Relaxed structures: USn3

Films of USn3 with (111) faces were cut to different thicknesses. Each has the bulk's composition, and bare surfaces. The in-plane lattice was held at the bulk's, and all atoms relaxed.

USn3 (Pm-3m), spin-polarized, not the ground state, relaxed in PBEsol:
{"group": "Pm-3m", "cell": {"a": 4.542}, "sites": [["Sn", "3c", 0, 0.5, 0.5], ["U", "1a", 0, 0, 0]]}

The (111) surface of USn3 (Pm-3m), 5.2 Å film, spin-polarized, not the ground state, relaxed in PBEsol:
8
Lattice="6.4231 0 0 -3.2116 5.5626 0 0 0 15.6223" pbc="T T F"
Sn 0 1.834 6.384
Sn -1.623 4.645 6.384
Sn 1.623 4.645 6.384
U 3.212 1.854 6.603
U 0 3.708 9.019
Sn 1.588 0.917 9.238
Sn 4.835 0.917 9.238
Sn 3.212 3.728 9.238

The (111) surface of USn3 (Pm-3m), 7.9 Å film, spin-polarized, not the ground state, relaxed in PBEsol (doubtful):
12
Lattice="6.4231 0 0 -3.2116 5.5626 0 0 0 18.2446" pbc="T T F"
Sn 0 1.872 6.339
Sn -1.591 4.627 6.339
Sn 1.591 4.627 6.339
U 3.212 1.854 6.678
Sn 1.606 0.927 9.122
Sn 4.817 0.927 9.122
U 0 3.708 9.122
Sn 3.212 3.708 9.122
U 0 0 11.567
Sn -1.591 2.79 11.906
Sn 1.591 2.79 11.906
Sn 0 5.545 11.906

The (111) surface of USn3 (Pm-3m), 10.5 Å film, spin-polarized, not the ground state, relaxed in PBEsol (doubtful):
16
Lattice="6.4231 0 0 -3.2116 5.5626 0 0 0 20.8669" pbc="T T F"
Sn 0 1.884 6.329
Sn -1.58 4.62 6.329
Sn 1.58 4.62 6.329
U 3.212 1.854 6.664
Sn 1.582 0.913 9.076
Sn 4.841 0.913 9.076
Sn 3.212 3.736 9.076
U 0 3.708 9.229
U 0 0 11.638
Sn -1.582 2.795 11.791
Sn 1.582 2.795 11.791
Sn 0 5.535 11.791
U 3.212 1.854 14.203
Sn 0 1.824 14.538
Sn -1.632 4.651 14.538
Sn 1.632 4.651 14.538
